Relaxed structures: TaNbVN3

Hydrostatic pressure was applied to TaNbVN3. The atoms and the lattice relaxed at each pressure.

TaNbVN3 (P3m1), relaxed in PBEsol (VASP):
{"group": "P3m1", "cell": {"a": 2.901, "c": 16.134}, "sites": [["N", "1b", "1/3", "2/3", 0.1607], ["N", "1b", "1/3", "2/3", 0.333], ["N", "1b", "1/3", "2/3", 0.5062], ["N", "1b", "1/3", "2/3", 0.6782], ["N", "1b", "1/3", "2/3", 0.8335], ["N", "1b", "1/3", "2/3", 0.9883], ["Nb", "1c", "2/3", "1/3", 0.0734], ["Nb", "1c", "2/3", "1/3", 0.4198], ["Ta", "1a", 0, 0, 0.2466], ["Ta", "1a", 0, 0, 0.593], ["V", "1a", 0, 0, 0.9106], ["V", "1c", "2/3", "1/3", 0.7568]]}

TaNbVN3 (P3m1), at 2 GPa, relaxed in PBEsol (VASP):
{"group": "P3m1", "cell": {"a": 2.895, "c": 16.104}, "sites": [["N", "1b", "1/3", "2/3", 0.1607], ["N", "1b", "1/3", "2/3", 0.333], ["N", "1b", "1/3", "2/3", 0.5063], ["N", "1b", "1/3", "2/3", 0.6783], ["N", "1b", "1/3", "2/3", 0.8335], ["N", "1b", "1/3", "2/3", 0.9882], ["Nb", "1c", "2/3", "1/3", 0.0733], ["Nb", "1c", "2/3", "1/3", 0.4198], ["Ta", "1a", 0, 0, 0.2466], ["Ta", "1a", 0, 0, 0.5931], ["V", "1a", 0, 0, 0.9105], ["V", "1c", "2/3", "1/3", 0.7568]]}

TaNbVN3 (P3m1), at 4 GPa, relaxed in PBEsol (VASP):
{"group": "P3m1", "cell": {"a": 2.89, "c": 16.075}, "sites": [["N", "1b", "1/3", "2/3", 0.1606], ["N", "1b", "1/3", "2/3", 0.333], ["N", "1b", "1/3", "2/3", 0.5063], ["N", "1b", "1/3", "2/3", 0.6784], ["N", "1b", "1/3", "2/3", 0.8335], ["N", "1b", "1/3", "2/3", 0.9881], ["Nb", "1c", "2/3", "1/3", 0.0733], ["Nb", "1c", "2/3", "1/3", 0.4198], ["Ta", "1a", 0, 0, 0.2465], ["Ta", "1a", 0, 0, 0.5931], ["V", "1a", 0, 0, 0.9105], ["V", "1c", "2/3", "1/3", 0.7568]]}

TaNbVN3 (P3m1), at 6 GPa, relaxed in PBEsol (VASP):
{"group": "P3m1", "cell": {"a": 2.885, "c": 16.046}, "sites": [["N", "1b", "1/3", "2/3", 0.1606], ["N", "1b", "1/3", "2/3", 0.333], ["N", "1b", "1/3", "2/3", 0.5063], ["N", "1b", "1/3", "2/3", 0.6785], ["N", "1b", "1/3", "2/3", 0.8335], ["N", "1b", "1/3", "2/3", 0.9881], ["Nb", "1c", "2/3", "1/3", 0.0732], ["Nb", "1c", "2/3", "1/3", 0.4198], ["Ta", "1a", 0, 0, 0.2465], ["Ta", "1a", 0, 0, 0.5931], ["V", "1a", 0, 0, 0.9105], ["V", "1c", "2/3", "1/3", 0.7569]]}

TaNbVN3 (P3m1), at 8 GPa, relaxed in PBEsol (VASP):
{"group": "P3m1", "cell": {"a": 2.879, "c": 16.018}, "sites": [["N", "1b", "1/3", "2/3", 0.1605], ["N", "1b", "1/3", "2/3", 0.333], ["N", "1b", "1/3", "2/3", 0.5063], ["N", "1b", "1/3", "2/3", 0.6786], ["N", "1b", "1/3", "2/3", 0.8335], ["N", "1b", "1/3", "2/3", 0.988], ["Nb", "1c", "2/3", "1/3", 0.0732], ["Nb", "1c", "2/3", "1/3", 0.4198], ["Ta", "1a", 0, 0, 0.2465], ["Ta", "1a", 0, 0, 0.5932], ["V", "1a", 0, 0, 0.9105], ["V", "1c", "2/3", "1/3", 0.7569]]}
